Relaxed structures: ZrTiFe2

One point defect at a time was put into ZrTiFe2: Ti vacancy; Zr vacancy. The perfect cell has 32 atoms. Its lattice was held, and the atoms relaxed.

A neutral Ti vacancy in ZrTiFe2 (P4/mmm), 32-atom cell, relaxed in r2SCAN (doubtful: the result may have an error that comes from the set-up or the analysis):
{"group": "I4/mmm", "cell": {"a": 8.622, "c": 12.238}, "sites": [["Fe", "16n", 0, 0.2469, 0.3826], ["Fe", "16n", 0, 0.2588, 0.1179], ["Ti", "2b", 0, 0, 0.5], ["Ti", "4c", 0, 0.5, 0], ["Ti", "8h", 0.2454, 0.2454, 0], ["Zr", "4d", 0, 0.5, 0.25], ["Zr", "4e", 0, 0, 0.2356], ["Zr", "8f", 0.25, 0.25, 0.25]]}

A neutral Ti vacancy in ZrTiFe2 (P4/mmm), 32-atom cell, relaxed in PBEsol (doubtful: the result may have an error that comes from the set-up or the analysis):
{"group": "I4/mmm", "cell": {"a": 8.537, "c": 12.146}, "sites": [["Fe", "16n", 0, 0.2468, 0.3828], ["Fe", "16n", 0, 0.2579, 0.117], ["Ti", "2b", 0, 0, 0.5], ["Ti", "4c", 0, 0.5, 0], ["Ti", "8h", 0.2459, 0.2459, 0], ["Zr", "4d", 0, 0.5, 0.25], ["Zr", "4e", 0, 0, 0.2357], ["Zr", "8f", 0.25, 0.25, 0.25]]}

A neutral Zr vacancy in ZrTiFe2 (P4/mmm), 32-atom cell, relaxed in r2SCAN (doubtful: the result may have an error that comes from the set-up or the analysis):
{"group": "I4/mmm", "cell": {"a": 8.622, "c": 12.238}, "sites": [["Fe", "16n", 0, 0.2499, 0.3696], ["Fe", "16n", 0, 0.2541, 0.1384], ["Ti", "4d", 0, 0.5, 0.25], ["Ti", "4e", 0, 0, 0.2435], ["Ti", "8f", 0.25, 0.25, 0.25], ["Zr", "2b", 0, 0, 0.5], ["Zr", "4c", 0, 0.5, 0], ["Zr", "8h", 0.2332, 0.2332, 0]]}

A neutral Zr vacancy in ZrTiFe2 (P4/mmm), 32-atom cell, relaxed in PBEsol (doubtful: the result may have an error that comes from the set-up or the analysis):
{"group": "I4/mmm", "cell": {"a": 8.537, "c": 12.146}, "sites": [["Fe", "16n", 0, 0.25, 0.3697], ["Fe", "16n", 0, 0.2533, 0.1389], ["Ti", "4d", 0, 0.5, 0.25], ["Ti", "4e", 0, 0, 0.2445], ["Ti", "8f", 0.25, 0.25, 0.25], ["Zr", "2b", 0, 0, 0.5], ["Zr", "4c", 0, 0.5, 0], ["Zr", "8h", 0.2326, 0.2326, 0]]}
